Relaxed structures: Ti4CP2N

In Ti4CP2N, one P atom in 8 was replaced by S, As or Sb. All runs used one cell of 32 atoms, in which the atoms and the lattice relaxed.

Ti4CP2N (P-3m1), relaxed in PBEsol:
{"group": "P-3m1", "cell": {"a": 3.13, "c": 11.345}, "sites": [["C", "1a", 0, 0, 0], ["N", "1b", 0, 0, 0.5], ["P", "2d", "1/3", "2/3", 0.7474], ["Ti", "2d", "1/3", "2/3", 0.1017], ["Ti", "2d", "1/3", "2/3", 0.402]]}

Ti4CP2N (P-3m1), relaxed in r2SCAN+SOC:
{"group": "P-3m1", "cell": {"a": 3.174, "c": 11.342}, "sites": [["C", "1a", 0, 0, 0], ["N", "1b", 0, 0, 0.5], ["P", "2d", "1/3", "2/3", 0.7471], ["Ti", "2d", "1/3", "2/3", 0.1021], ["Ti", "2d", "1/3", "2/3", 0.4013]]}

Ti4CP2N (P-3m1), relaxed in HSE06:
{"group": "P-3m1", "cell": {"a": 3.15, "c": 11.295}, "sites": [["C", "1a", 0, 0, 0], ["N", "1b", 0, 0, 0.5], ["P", "2d", "1/3", "2/3", 0.7471], ["Ti", "2d", "1/3", "2/3", 0.1019], ["Ti", "2d", "1/3", "2/3", 0.4015]]}

Ti4CP2N (P-3m1), relaxed in HSE12s:
{"group": "P-3m1", "cell": {"a": 3.144, "c": 11.266}, "sites": [["C", "1a", 0, 0, 0], ["N", "1b", 0, 0, 0.5], ["P", "2d", "1/3", "2/3", 0.253], ["Ti", "2d", "1/3", "2/3", 0.5985], ["Ti", "2d", "1/3", "2/3", 0.8981]]}

S substituting for P in Ti4CP2N (P-3m1), 1 in 8, relaxed in r2SCAN:
{"group": "P3m1", "cell": {"a": 6.355, "c": 11.301}, "sites": [["C", "1b", "1/3", "2/3", 0.9994], ["C", "3d", 0.3332, 0.1666, 0.9995], ["N", "1b", "1/3", "2/3", 0.5004], ["N", "3d", 0.3336, 0.1668, 0.5004], ["P", "1c", "2/3", "1/3", 0.2531], ["P", "3d", 0.0013, 0.5006, 0.7471], ["P", "3d", 0.1667, 0.3334, 0.2531], ["S", "1a", 0, 0, 0.7466], ["Ti", "1a", 0, 0, 0.1017], ["Ti", "1a", 0, 0, 0.402], ["Ti", "1c", "2/3", "1/3", 0.5993], ["Ti", "1c", "2/3", "1/3", 0.8973], ["Ti", "3d", 0, 0.5, 0.4017], ["Ti", "3d", 0.0001, 0.5001, 0.1016], ["Ti", "3d", 0.1669, 0.3338, 0.8981], ["Ti", "3d", 0.1678, 0.3356, 0.5984]]}

S substituting for P in Ti4CP2N (P-3m1), 1 in 8, relaxed in PBEsol:
{"group": "P3m1", "cell": {"a": 6.272, "c": 11.291}, "sites": [["C", "1b", "1/3", "2/3", 0.9993], ["C", "3d", 0.3334, 0.1667, 0.9995], ["N", "1b", "1/3", "2/3", 0.5007], ["N", "3d", 0.3338, 0.1669, 0.5004], ["P", "1c", "2/3", "1/3", 0.2528], ["P", "3d", 0.0013, 0.5007, 0.7474], ["P", "3d", 0.1667, 0.3334, 0.2528], ["S", "1a", 0, 0, 0.747], ["Ti", "1a", 0, 0, 0.1012], ["Ti", "1a", 0, 0, 0.4027], ["Ti", "1c", "2/3", "1/3", 0.5988], ["Ti", "1c", "2/3", "1/3", 0.8976], ["Ti", "3d", 0.0002, 0.5001, 0.1011], ["Ti", "3d", 0.1665, 0.333, 0.898], ["Ti", "3d", 0.1671, 0.3341, 0.5981], ["Ti", "3d", 0.5, 0.0001, 0.4026]]}

S substituting for P in Ti4CP2N (P-3m1), 1 in 8, relaxed in r2SCAN+SOC:
{"group": "P3m1", "cell": {"a": 6.355, "c": 11.302}, "sites": [["C", "1b", "1/3", "2/3", 0.9994], ["C", "3d", 0.3332, 0.1666, 0.9995], ["N", "1b", "1/3", "2/3", 0.5004], ["N", "3d", 0.3336, 0.1668, 0.5004], ["P", "1c", "2/3", "1/3", 0.2531], ["P", "3d", 0.0012, 0.5006, 0.7471], ["P", "3d", 0.1667, 0.3334, 0.2531], ["S", "1a", 0, 0, 0.7466], ["Ti", "1a", 0, 0, 0.1017], ["Ti", "1a", 0, 0, 0.402], ["Ti", "1c", "2/3", "1/3", 0.5993], ["Ti", "1c", "2/3", "1/3", 0.8973], ["Ti", "3d", 0, 0.5, 0.4018], ["Ti", "3d", 0.0001, 0.5001, 0.1016], ["Ti", "3d", 0.1669, 0.3338, 0.8981], ["Ti", "3d", 0.1678, 0.3356, 0.5984]]}

S substituting for P in Ti4CP2N (P-3m1), 1 in 8, relaxed in HSE06:
{"group": "P3m1", "cell": {"a": 6.306, "c": 11.256}, "sites": [["C", "1b", "1/3", "2/3", 0.9996], ["C", "3d", 0.3332, 0.1666, 0.9995], ["N", "1b", "1/3", "2/3", 0.5002], ["N", "3d", 0.3338, 0.1669, 0.5003], ["P", "1c", "2/3", "1/3", 0.2531], ["P", "3d", 0.0013, 0.5007, 0.7471], ["P", "3d", 0.1667, 0.3333, 0.2531], ["S", "1a", 0, 0, 0.7468], ["Ti", "1a", 0, 0, 0.1014], ["Ti", "1a", 0, 0, 0.4024], ["Ti", "1c", "2/3", "1/3", 0.5991], ["Ti", "1c", "2/3", "1/3", 0.8975], ["Ti", "3d", 0.0001, 0.5, 0.402], ["Ti", "3d", 0.0002, 0.5001, 0.1014], ["Ti", "3d", 0.1668, 0.3337, 0.8983], ["Ti", "3d", 0.1676, 0.3353, 0.5982]]}

S substituting for P in Ti4CP2N (P-3m1), 1 in 8, relaxed in HSE12s:
{"group": "P3m1", "cell": {"a": 6.295, "c": 11.226}, "sites": [["C", "1b", "1/3", "2/3", 0.9996], ["C", "3d", 0.3332, 0.1666, 0.9995], ["N", "1b", "1/3", "2/3", 0.5001], ["N", "3d", 0.3338, 0.1669, 0.5003], ["P", "1c", "2/3", "1/3", 0.2531], ["P", "3d", 0.0014, 0.5007, 0.7471], ["P", "3d", 0.1667, 0.3333, 0.2531], ["S", "1a", 0, 0, 0.7467], ["Ti", "1a", 0, 0, 0.1015], ["Ti", "1a", 0, 0, 0.4023], ["Ti", "1c", "2/3", "1/3", 0.5991], ["Ti", "1c", "2/3", "1/3", 0.8974], ["Ti", "3d", 0.0001, 0.5, 0.4021], ["Ti", "3d", 0.0001, 0.5001, 0.1015], ["Ti", "3d", 0.1668, 0.3336, 0.8983], ["Ti", "3d", 0.1676, 0.3353, 0.5981]]}

As substituting for P in Ti4CP2N (P-3m1), 1 in 8, relaxed in r2SCAN:
{"group": "P3m1", "cell": {"a": 6.357, "c": 11.388}, "sites": [["As", "1a", 0, 0, 0.7476], ["C", "1b", "1/3", "2/3", 0.0021], ["C", "3d", 0.3335, 0.1668, 0.0008], ["N", "1b", "1/3", "2/3", 0.498], ["N", "3d", 0.3337, 0.1668, 0.4992], ["P", "1c", "2/3", "1/3", 0.253], ["P", "3d", 0.0011, 0.5006, 0.7468], ["P", "3d", 0.1664, 0.3328, 0.2529], ["Ti", "1a", 0, 0, 0.1024], ["Ti", "1a", 0, 0, 0.401], ["Ti", "1c", "2/3", "1/3", 0.5984], ["Ti", "1c", "2/3", "1/3", 0.8983], ["Ti", "3d", 0.1687, 0.3375, 0.9006], ["Ti", "3d", 0.1691, 0.3383, 0.596], ["Ti", "3d", 0.5002, 0.0003, 0.4004], ["Ti", "3d", 0.5005, 0.001, 0.103]]}

As substituting for P in Ti4CP2N (P-3m1), 1 in 8, relaxed in PBEsol:
{"group": "P3m1", "cell": {"a": 6.267, "c": 11.401}, "sites": [["As", "1a", 0, 0, 0.7479], ["C", "1b", "1/3", "2/3", 0.0024], ["C", "3d", 0.3335, 0.1667, 0.0009], ["N", "1b", "1/3", "2/3", 0.4978], ["N", "3d", 0.3336, 0.1668, 0.4991], ["P", "1c", "2/3", "1/3", 0.2526], ["P", "3d", 0.0012, 0.5006, 0.7471], ["P", "3d", 0.1664, 0.3329, 0.2526], ["Ti", "1a", 0, 0, 0.102], ["Ti", "1a", 0, 0, 0.4017], ["Ti", "1c", "2/3", "1/3", 0.5976], ["Ti", "1c", "2/3", "1/3", 0.8988], ["Ti", "3d", 0.1688, 0.3375, 0.9013], ["Ti", "3d", 0.1691, 0.3382, 0.5949], ["Ti", "3d", 0.5002, 0.0004, 0.4011], ["Ti", "3d", 0.5005, 0.001, 0.1027]]}

As substituting for P in Ti4CP2N (P-3m1), 1 in 8, relaxed in r2SCAN+SOC:
{"group": "P3m1", "cell": {"a": 6.356, "c": 11.388}, "sites": [["As", "1a", 0, 0, 0.7476], ["C", "1b", "1/3", "2/3", 0.0021], ["C", "3d", 0.3335, 0.1668, 0.0008], ["N", "1b", "1/3", "2/3", 0.498], ["N", "3d", 0.3337, 0.1668, 0.4992], ["P", "1c", "2/3", "1/3", 0.253], ["P", "3d", 0.0012, 0.5006, 0.7468], ["P", "3d", 0.1664, 0.3328, 0.2529], ["Ti", "1a", 0, 0, 0.1024], ["Ti", "1a", 0, 0, 0.401], ["Ti", "1c", "2/3", "1/3", 0.5985], ["Ti", "1c", "2/3", "1/3", 0.8983], ["Ti", "3d", 0.1687, 0.3375, 0.9006], ["Ti", "3d", 0.1691, 0.3383, 0.5959], ["Ti", "3d", 0.5002, 0.0003, 0.4004], ["Ti", "3d", 0.5005, 0.001, 0.103]]}

As substituting for P in Ti4CP2N (P-3m1), 1 in 8, relaxed in HSE06:
{"group": "P3m1", "cell": {"a": 6.308, "c": 11.345}, "sites": [["As", "1a", 0, 0, 0.7476], ["C", "1b", "1/3", "2/3", 0.0023], ["C", "3d", 0.3335, 0.1668, 0.0008], ["N", "1b", "1/3", "2/3", 0.4979], ["N", "3d", 0.3338, 0.1669, 0.4992], ["P", "1c", "2/3", "1/3", 0.253], ["P", "3d", 0.0013, 0.5007, 0.7468], ["P", "3d", 0.1664, 0.3328, 0.2529], ["Ti", "1a", 0, 0, 0.1023], ["Ti", "1a", 0, 0, 0.4011], ["Ti", "1c", "2/3", "1/3", 0.5984], ["Ti", "1c", "2/3", "1/3", 0.8984], ["Ti", "3d", 0.1688, 0.3375, 0.9009], ["Ti", "3d", 0.1691, 0.3383, 0.5956], ["Ti", "3d", 0.5001, 0.0002, 0.4006], ["Ti", "3d", 0.5005, 0.001, 0.1029]]}

As substituting for P in Ti4CP2N (P-3m1), 1 in 8, relaxed in HSE12s:
{"group": "P3m1", "cell": {"a": 6.298, "c": 11.313}, "sites": [["As", "1a", 0, 0, 0.7476], ["C", "1b", "1/3", "2/3", 0.0022], ["C", "3d", 0.3335, 0.1668, 0.0008], ["N", "1b", "1/3", "2/3", 0.4979], ["N", "3d", 0.3338, 0.1669, 0.4992], ["P", "1c", "2/3", "1/3", 0.253], ["P", "3d", 0.0013, 0.5006, 0.7467], ["P", "3d", 0.1664, 0.3327, 0.253], ["Ti", "1a", 0, 0, 0.1023], ["Ti", "1a", 0, 0, 0.4012], ["Ti", "1c", "2/3", "1/3", 0.5982], ["Ti", "1c", "2/3", "1/3", 0.8985], ["Ti", "3d", 0.1688, 0.3375, 0.9008], ["Ti", "3d", 0.1691, 0.3383, 0.5956], ["Ti", "3d", 0.5001, 0.0002, 0.4006], ["Ti", "3d", 0.5005, 0.001, 0.1029]]}

Sb substituting for P in Ti4CP2N (P-3m1), 1 in 8, relaxed in r2SCAN:
{"group": "P3m1", "cell": {"a": 6.361, "c": 11.548}, "sites": [["C", "1b", "1/3", "2/3", 0.0077], ["C", "3d", 0.334, 0.167, 0.0037], ["N", "1b", "1/3", "2/3", 0.4925], ["N", "3d", 0.3341, 0.167, 0.4963], ["P", "1c", "2/3", "1/3", 0.2531], ["P", "3d", 0.0028, 0.5014, 0.7461], ["P", "3d", 0.1661, 0.3322, 0.253], ["Sb", "1a", 0, 0, 0.7486], ["Ti", "1a", 0, 0, 0.1038], ["Ti", "1a", 0, 0, 0.3996], ["Ti", "1c", "2/3", "1/3", 0.5973], ["Ti", "1c", "2/3", "1/3", 0.9001], ["Ti", "3d", 0.1729, 0.3457, 0.908], ["Ti", "3d", 0.1736, 0.3472, 0.5886], ["Ti", "3d", 0.5007, 0.0014, 0.3981], ["Ti", "3d", 0.5016, 0.0032, 0.1054]]}

Sb substituting for P in Ti4CP2N (P-3m1), 1 in 8, relaxed in PBEsol:
{"group": "P3m1", "cell": {"a": 6.268, "c": 11.571}, "sites": [["C", "1b", "1/3", "2/3", 0.0082], ["C", "3d", 0.334, 0.167, 0.0038], ["N", "1b", "1/3", "2/3", 0.4919], ["N", "3d", 0.3339, 0.1669, 0.4961], ["P", "1c", "2/3", "1/3", 0.2528], ["P", "3d", 0.0035, 0.5017, 0.7466], ["P", "3d", 0.1661, 0.3323, 0.2526], ["Sb", "1a", 0, 0, 0.7486], ["Ti", "1a", 0, 0, 0.1033], ["Ti", "1a", 0, 0, 0.4007], ["Ti", "1c", "2/3", "1/3", 0.5961], ["Ti", "1c", "2/3", "1/3", 0.9004], ["Ti", "3d", 0.1728, 0.3456, 0.9088], ["Ti", "3d", 0.1734, 0.3469, 0.5873], ["Ti", "3d", 0.5009, 0.0019, 0.3989], ["Ti", "3d", 0.5015, 0.0031, 0.1051]]}

Sb substituting for P in Ti4CP2N (P-3m1), 1 in 8, relaxed in r2SCAN+SOC:
{"group": "P3m1", "cell": {"a": 6.361, "c": 11.547}, "sites": [["C", "1b", "1/3", "2/3", 0.0077], ["C", "3d", 0.334, 0.167, 0.0037], ["N", "1b", "1/3", "2/3", 0.4925], ["N", "3d", 0.3341, 0.1671, 0.4963], ["P", "1c", "2/3", "1/3", 0.2531], ["P", "3d", 0.0028, 0.5014, 0.7461], ["P", "3d", 0.166, 0.3321, 0.253], ["Sb", "1a", 0, 0, 0.7486], ["Ti", "1a", 0, 0, 0.1037], ["Ti", "1a", 0, 0, 0.3997], ["Ti", "1c", "2/3", "1/3", 0.5972], ["Ti", "1c", "2/3", "1/3", 0.9001], ["Ti", "3d", 0.1729, 0.3458, 0.908], ["Ti", "3d", 0.1736, 0.3473, 0.5886], ["Ti", "3d", 0.5007, 0.0014, 0.3981], ["Ti", "3d", 0.5016, 0.0031, 0.1054]]}

Sb substituting for P in Ti4CP2N (P-3m1), 1 in 8, relaxed in HSE06:
{"group": "P3m1", "cell": {"a": 6.312, "c": 11.501}, "sites": [["C", "1b", "1/3", "2/3", 0.008], ["C", "3d", 0.3339, 0.1669, 0.0038], ["N", "1b", "1/3", "2/3", 0.4921], ["N", "3d", 0.3341, 0.1671, 0.4962], ["P", "1c", "2/3", "1/3", 0.2531], ["P", "3d", 0.0024, 0.5012, 0.7461], ["P", "3d", 0.166, 0.3319, 0.253], ["Sb", "1a", 0, 0, 0.7487], ["Ti", "1a", 0, 0, 0.1035], ["Ti", "1a", 0, 0, 0.3998], ["Ti", "1c", "2/3", "1/3", 0.597], ["Ti", "1c", "2/3", "1/3", 0.9004], ["Ti", "3d", 0.1729, 0.3458, 0.9082], ["Ti", "3d", 0.1738, 0.3476, 0.5882], ["Ti", "3d", 0.5004, 0.0009, 0.3984], ["Ti", "3d", 0.5016, 0.0033, 0.1053]]}

Sb substituting for P in Ti4CP2N (P-3m1), 1 in 8, relaxed in HSE12s:
{"group": "P3m1", "cell": {"a": 6.301, "c": 11.472}, "sites": [["C", "1b", "1/3", "2/3", 0.0079], ["C", "3d", 0.334, 0.167, 0.0037], ["N", "1b", "1/3", "2/3", 0.4922], ["N", "3d", 0.3343, 0.1671, 0.4962], ["P", "1c", "2/3", "1/3", 0.2531], ["P", "3d", 0.0026, 0.5013, 0.7461], ["P", "3d", 0.1659, 0.3318, 0.253], ["Sb", "1a", 0, 0, 0.7486], ["Ti", "1a", 0, 0, 0.1035], ["Ti", "1a", 0, 0, 0.3998], ["Ti", "1c", "2/3", "1/3", 0.597], ["Ti", "1c", "2/3", "1/3", 0.9003], ["Ti", "3d", 0.1729, 0.3457, 0.9081], ["Ti", "3d", 0.1737, 0.3473, 0.5882], ["Ti", "3d", 0.5005, 0.001, 0.3985], ["Ti", "3d", 0.5016, 0.0033, 0.1054]]}
